Relaxed structures: GeSi3

In GeSi3, every Ge atom was replaced by C or Sn. Each began in the structure of GeSi3, and the atoms and the lattice relaxed within its symmetry.

CSi3 (Cm), unstable to distortion according to a learned potential, relaxed in PBEsol:
{"group": "Cm", "cell": {"a": 20.094, "b": 2.755, "c": 5.812, "beta": 102.1}, "sites": [["C", "2a", 0.2732, 0, 0.261], ["C", "2a", 0.2976, 0.5, 0.158], ["C", "2a", 0.4335, 0, 0.071], ["Si", "2a", 0.0299, 0.5, 0.1832], ["Si", "2a", 0.0806, 0, 0.8823], ["Si", "2a", 0.1304, 0.5, 0.5319], ["Si", "2a", 0.1738, 0, 0.2201], ["Si", "2a", 0.2394, 0.5, 0.8284], ["Si", "2a", 0.2997, 0, 0.598], ["Si", "2a", 0.3962, 0.5, 0.2052], ["Si", "2a", 0.4143, 0, 0.7505], ["Si", "2a", 0.4816, 0.5, 0.5603]]}

SnSi3 (Cm), relaxed in PBEsol:
{"group": "Cm", "cell": {"a": 21.11, "b": 3.962, "c": 7.044, "beta": 109.4}, "sites": [["Si", "2a", 0.082, 0, 0.418], ["Si", "2a", 0.0886, 0.5, 0.9205], ["Si", "2a", 0.1157, 0, 0.1202], ["Si", "2a", 0.1253, 0.5, 0.6276], ["Si", "2a", 0.2475, 0.5, 0.7651], ["Si", "2a", 0.2933, 0, 0.9475], ["Si", "2a", 0.4147, 0, 0.0936], ["Si", "2a", 0.4225, 0.5, 0.5652], ["Si", "2a", 0.4595, 0.5, 0.287], ["Sn", "2a", 0.2419, 0, 0.2234], ["Sn", "2a", 0.2975, 0.5, 0.4856], ["Sn", "2a", 0.4614, 0, 0.7964]]}

SnSi3 (Cm), held on the lattice of GeSi3, relaxed in PBEsol:
{"group": "Cm", "cell": {"a": 20.142, "b": 3.881, "c": 6.72, "beta": 109.37}, "sites": [["Si", "2a", 0.0405, 0, 0.3574], ["Si", "2a", 0.0748, 0, 0.7117], ["Si", "2a", 0.0862, 0.5, 0.2641], ["Si", "2a", 0.2077, 0.5, 0.361], ["Si", "2a", 0.2541, 0, 0.2778], ["Si", "2a", 0.3762, 0, 0.3756], ["Si", "2a", 0.3864, 0.5, 0.8924], ["Si", "2a", 0.4089, 0, 0.7419], ["Si", "2a", 0.4181, 0.5, 0.2566], ["Sn", "2a", 0.0382, 0.5, 0.8716], ["Sn", "2a", 0.2006, 0, 0.8946], ["Sn", "2a", 0.2585, 0.5, 0.7452]]}
